Relaxed structures: SrPo

In SrPo, one Po atom in 16 was replaced by As, Se or Te. All runs used one cell of 32 atoms, in which the atoms and the lattice relaxed.

SrPo (Fm-3m), relaxed in r2SCAN:
{"group": "Fm-3m", "cell": {"a": 6.857}, "sites": [["Po", "4b", 0, 0, 0.5], ["Sr", "4a", 0, 0, 0]]}

SrPo (Fm-3m), relaxed in r2SCAN+D3(BJ)-ATM:
{"group": "Fm-3m", "cell": {"a": 6.818}, "sites": [["Po", "4b", 0, 0, 0.5], ["Sr", "4a", 0, 0, 0]]}

As substituting for Po in SrPo (Fm-3m), 1 in 16, spin-polarized, relaxed in r2SCAN:
{"group": "Im-3m", "cell": {"a": 13.647}, "sites": [["As", "2a", 0, 0, 0], ["Po", "6b", 0, 0, 0.5], ["Po", "24h", 0, 0.2499, 0.2499], ["Sr", "8c", 0.25, 0.25, 0.25], ["Sr", "12d", 0, 0.25, 0.5], ["Sr", "12e", 0, 0, 0.2368]]}

As substituting for Po in SrPo (Fm-3m), 1 in 16, spin-polarized, relaxed in PBEsol:
{"group": "Im-3m", "cell": {"a": 13.45}, "sites": [["As", "2a", 0, 0, 0], ["Po", "6b", 0, 0, 0.5], ["Po", "24h", 0, 0.25, 0.25], ["Sr", "8c", 0.25, 0.25, 0.25], ["Sr", "12d", 0, 0.25, 0.5], ["Sr", "12e", 0, 0, 0.2367]]}

As substituting for Po in SrPo (Fm-3m), 1 in 16, spin-polarized, relaxed in r2SCAN+D3(BJ)-ATM:
{"group": "Im-3m", "cell": {"a": 13.569}, "sites": [["As", "2a", 0, 0, 0], ["Po", "6b", 0, 0, 0.5], ["Po", "24h", 0, 0.2499, 0.2499], ["Sr", "8c", 0.25, 0.25, 0.25], ["Sr", "12d", 0, 0.25, 0.5], ["Sr", "12e", 0, 0, 0.237]]}

Se substituting for Po in SrPo (Fm-3m), 1 in 16, relaxed in r2SCAN:
{"group": "Im-3m", "cell": {"a": 13.646}, "sites": [["Po", "6b", 0, 0, 0.5], ["Po", "24h", 0, 0.2492, 0.2492], ["Se", "2a", 0, 0, 0], ["Sr", "8c", 0.25, 0.25, 0.25], ["Sr", "12d", 0, 0.25, 0.5], ["Sr", "12e", 0, 0, 0.2403]]}

Se substituting for Po in SrPo (Fm-3m), 1 in 16, relaxed in PBEsol:
{"group": "Im-3m", "cell": {"a": 13.453}, "sites": [["Po", "6b", 0, 0, 0.5], ["Po", "24h", 0, 0.2493, 0.2493], ["Se", "2a", 0, 0, 0], ["Sr", "8c", 0.25, 0.25, 0.25], ["Sr", "12d", 0, 0.25, 0.5], ["Sr", "12e", 0, 0, 0.2402]]}

Se substituting for Po in SrPo (Fm-3m), 1 in 16, relaxed in r2SCAN+D3(BJ)-ATM:
{"group": "Im-3m", "cell": {"a": 13.569}, "sites": [["Po", "6b", 0, 0, 0.5], ["Po", "24h", 0, 0.2492, 0.2492], ["Se", "2a", 0, 0, 0], ["Sr", "8c", 0.25, 0.25, 0.25], ["Sr", "12d", 0, 0.25, 0.5], ["Sr", "12e", 0, 0, 0.2404]]}

Te substituting for Po in SrPo (Fm-3m), 1 in 16, relaxed in r2SCAN:
{"group": "Im-3m", "cell": {"a": 13.695}, "sites": [["Po", "6b", 0, 0, 0.5], ["Po", "24h", 0, 0.2498, 0.2498], ["Sr", "8c", 0.25, 0.25, 0.25], ["Sr", "12d", 0, 0.25, 0.5], ["Sr", "12e", 0, 0, 0.2476], ["Te", "2a", 0, 0, 0]]}

Te substituting for Po in SrPo (Fm-3m), 1 in 16, relaxed in PBEsol:
{"group": "Im-3m", "cell": {"a": 13.5}, "sites": [["Po", "6b", 0, 0, 0.5], ["Po", "24h", 0, 0.2498, 0.2498], ["Sr", "8c", 0.25, 0.25, 0.25], ["Sr", "12d", 0, 0.25, 0.5], ["Sr", "12e", 0, 0, 0.2474], ["Te", "2a", 0, 0, 0]]}

Te substituting for Po in SrPo (Fm-3m), 1 in 16, relaxed in r2SCAN+D3(BJ)-ATM:
{"group": "Im-3m", "cell": {"a": 13.617}, "sites": [["Po", "6b", 0, 0, 0.5], ["Po", "24h", 0, 0.2497, 0.2497], ["Sr", "8c", 0.25, 0.25, 0.25], ["Sr", "12d", 0, 0.25, 0.5], ["Sr", "12e", 0, 0, 0.2476], ["Te", "2a", 0, 0, 0]]}
